Ta2Co2AlSb (I-42d)

The starting structure is a calculated one from the Open Quantum Materials Database.

Our DFT code relaxed the cell in r2SCAN, with our DFT code's soft PAW datasets, plane waves to 500 eV, Gaussian smearing of 0.02 eV. That geometry also served for the hybrid HSE06 (our DFT code) and the hybrid HSEsol+SOC (our DFT code). A copy was also relaxed with PBEsol (our DFT code).

Computing times, on virtual CPUs of a shared Intel Xeon server
Method | k-points | One run
r2SCAN (our DFT code) | 6×6×6 | 2 min on 2 CPUs
r2SCAN (VASP) | 6×6×6 | not given
PBEsol (our DFT code) | 6×6×6 | 1.8 min on 1 CPU
r2SCAN+rVV10 (our DFT code) | 6×6×6 | 2.2 min on 1 CPU
HSE06 (our DFT code) | 3×3×3 | 3.3 min on 1 CPU
HSEsol+SOC (our DFT code) | 3×3×3 | 11 min on 4 CPUs
One run is the wall time to compute the 12-atom cell from scratch, at fixed geometry with those k-points, plus any analysis of its bands, orbitals and charges, which differs between methods. Semilocal runs correct the energies, forces and stresses of HSE06 (our DFT code) and HSEsol+SOC (our DFT code) for a coarse k-mesh, and a single run's time leaves them out.

The properties listed below are for a state with no moment on Co. HSEsol is HSE06's screened hybrid on PBEsol in place of PBE. The HSE06 k-mesh is coarse, which can put its gap about 0.1 eV off.

The crystal is tetragonal (I-42d). Its primitive cell in extended XYZ format, in Å:
12
Lattice="-2.9088 -2.9088 5.8149 2.9088 2.9088 5.8149 -2.9088 2.9088 -5.8149" pbc="T T T"
Al 0 2.909 2.907
Al 0 0 0
Co 1.454 1.474 4.361
Co -1.434 1.454 1.454
Co -4.363 1.434 -1.454
Co -1.474 1.454 7.269
Sb -2.909 0 2.907
Sb 0 0 5.815
Ta 0 2.909 5.738
Ta 0 2.909 0.077
Ta 0 0 8.8
Ta 0 0 2.83

At 0 K, PBEsol finds no imaginary vibration at the zone centre.

Property | Method and value
Band gap (eV) | r2SCAN gives 1.11, HSE06 gives 1.37, PBEsol gives 0.90, HSEsol+SOC gives 1.30
Formation energy (eV/atom) | r2SCAN gives −0.358, PBEsol gives −0.397
Volume per atom (Å³) | r2SCAN gives 16.40, PBEsol gives 16.20
Harmonic-mean electron mass (m_e) | HSE06 gives 0.948
Harmonic-mean hole mass (m_e) | r2SCAN gives 0.67, HSE06 gives 0.62
Highest TO phonon at Γ (cm⁻¹) | PBEsol gives 353

In r2SCAN the gap is direct.